Relaxed structures: Mg2Y

One point defect at a time was put into Mg2Y: Mg vacancy (site 1 of 2); Y-on-Mg antisite (site 1 of 2); Y vacancy. The perfect cell has 36 atoms. Its lattice was held, and the atoms relaxed.

Mg2Y (P63/mmc), relaxed in r2SCAN (VASP):
{"group": "P6_3/mmc", "cell": {"a": 6.043, "c": 9.855}, "sites": [["Mg", "2a", 0, 0, 0], ["Mg", "6h", 0.1708, 0.3416, 0.25], ["Y", "4f", "1/3", "2/3", 0.5637]]}

A neutral Mg vacancy (site 1 of 2) in Mg2Y (P63/mmc), 36-atom cell, relaxed in r2SCAN (VASP) (doubtful: the result may have an error that comes from the set-up or the analysis):
{"group": "P-31m", "cell": {"a": 10.467, "c": 9.855}, "sites": [["Mg", "1b", 0, 0, 0.5], ["Mg", "2c", "1/3", "2/3", 0], ["Mg", "2d", "1/3", "2/3", 0.5], ["Mg", "6k", 0, 0.1684, 0.755], ["Mg", "12l", 0.1623, 0.4944, 0.7505], ["Y", "6k", 0, 0.3318, 0.4305], ["Y", "6k", 0, 0.3389, 0.064]]}

A neutral Mg vacancy (site 1 of 2) in Mg2Y (P63/mmc), 36-atom cell, relaxed in PBEsol (VASP) (doubtful: the result may have an error that comes from the set-up or the analysis):
{"group": "P-31m", "cell": {"a": 10.401, "c": 9.736}, "sites": [["Mg", "1b", 0, 0, 0.5], ["Mg", "2c", "1/3", "2/3", 0], ["Mg", "2d", "1/3", "2/3", 0.5], ["Mg", "6k", 0, 0.1679, 0.7585], ["Mg", "12l", 0.162, 0.4939, 0.7501], ["Y", "6k", 0, 0.3315, 0.4297], ["Y", "6k", 0, 0.3401, 0.0641]]}

A neutral Y-on-Mg antisite (site 1 of 2) in Mg2Y (P63/mmc), 36-atom cell, relaxed in r2SCAN (VASP) (doubtful: the result may have an error that comes from the set-up or the analysis):
{"group": "P-31m", "cell": {"a": 10.467, "c": 9.855}, "sites": [["Mg", "1b", 0, 0, 0.5], ["Mg", "2c", "1/3", "2/3", 0], ["Mg", "2d", "1/3", "2/3", 0.5], ["Mg", "6k", 0, 0.1746, 0.7418], ["Mg", "12l", 0.1626, 0.498, 0.7498], ["Y", "1a", 0, 0, 0], ["Y", "6k", 0, 0.333, 0.4327], ["Y", "6k", 0, 0.3363, 0.064]]}

A neutral Y-on-Mg antisite (site 1 of 2) in Mg2Y (P63/mmc), 36-atom cell, relaxed in PBEsol (VASP) (doubtful: the result may have an error that comes from the set-up or the analysis):
{"group": "P-31m", "cell": {"a": 10.401, "c": 9.736}, "sites": [["Mg", "1b", 0, 0, 0.5], ["Mg", "2c", "1/3", "2/3", 0], ["Mg", "2d", "1/3", "2/3", 0.5], ["Mg", "6k", 0, 0.1743, 0.7418], ["Mg", "12l", 0.1622, 0.4975, 0.75], ["Y", "1a", 0, 0, 0], ["Y", "6k", 0, 0.3327, 0.4316], ["Y", "6k", 0, 0.3357, 0.0637]]}

A neutral Y vacancy in Mg2Y (P63/mmc), 36-atom cell, relaxed in r2SCAN (VASP):
{"group": "P31m", "cell": {"a": 10.467, "c": 9.855}, "sites": [["Mg", "3c", 0, 0.494, 0.2494], ["Mg", "3c", 0, 0.6614, 0.0004], ["Mg", "3c", 0, 0.6643, 0.4985], ["Mg", "3c", 0, 0.8367, 0.7438], ["Mg", "6d", 0.1662, 0.3382, 0.2512], ["Mg", "6d", 0.1706, 0.668, 0.7519], ["Y", "1a", 0, 0, 0.4259], ["Y", "2b", "1/3", "2/3", 0.0627], ["Y", "2b", "1/3", "2/3", 0.4421], ["Y", "3c", 0, 0.3267, 0.9378], ["Y", "3c", 0, 0.3315, 0.5639]]}
